Relaxed structures: In2AsSb

A uniaxial stress strained In2AsSb along [0001]. Positive strain is tensile. The atoms and the rest of the lattice relaxed, so that the only stress is the imposed one.

In2AsSb (P3m1), -3% uniaxial strain along [0001], relaxed in PBE (GPAW):
{"group": "P3m1", "cell": {"a": 4.542, "c": 7.2}, "sites": [["As", "1a", 0, 0, 0.1202], ["In", "1a", 0, 0, 0.4879], ["In", "1c", "2/3", "1/3", 0.0167], ["Sb", "1c", "2/3", "1/3", 0.6242]]}

In2AsSb (P3m1), -1.5% uniaxial strain along [0001], relaxed in PBE (GPAW):
{"group": "P3m1", "cell": {"a": 4.526, "c": 7.312}, "sites": [["As", "1a", 0, 0, 0.1223], ["In", "1a", 0, 0, 0.4865], ["In", "1c", "2/3", "1/3", 0.0146], ["Sb", "1c", "2/3", "1/3", 0.6256]]}

In2AsSb (P3m1), +1.5% uniaxial strain along [0001], relaxed in PBE (GPAW):
{"group": "P3m1", "cell": {"a": 4.497, "c": 7.534}, "sites": [["As", "1a", 0, 0, 0.1255], ["In", "1a", 0, 0, 0.4838], ["In", "1c", "2/3", "1/3", 0.0117], ["Sb", "1c", "2/3", "1/3", 0.6279]]}

In2AsSb (P3m1), +3% uniaxial strain along [0001], relaxed in PBE (GPAW):
{"group": "P3m1", "cell": {"a": 4.484, "c": 7.646}, "sites": [["As", "1a", 0, 0, 0.1268], ["In", "1a", 0, 0, 0.4827], ["In", "1c", "2/3", "1/3", 0.0106], ["Sb", "1c", "2/3", "1/3", 0.6288]]}

In2AsSb (P3m1), +3% uniaxial strain along [0001], other dimensions held, relaxed in PBE (GPAW):
{"group": "P3m1", "cell": {"a": 4.511, "c": 7.646}, "sites": [["As", "1a", 0, 0, 0.1265], ["In", "1a", 0, 0, 0.4833], ["In", "1c", "2/3", "1/3", 0.011], ["Sb", "1c", "2/3", "1/3", 0.6282]]}
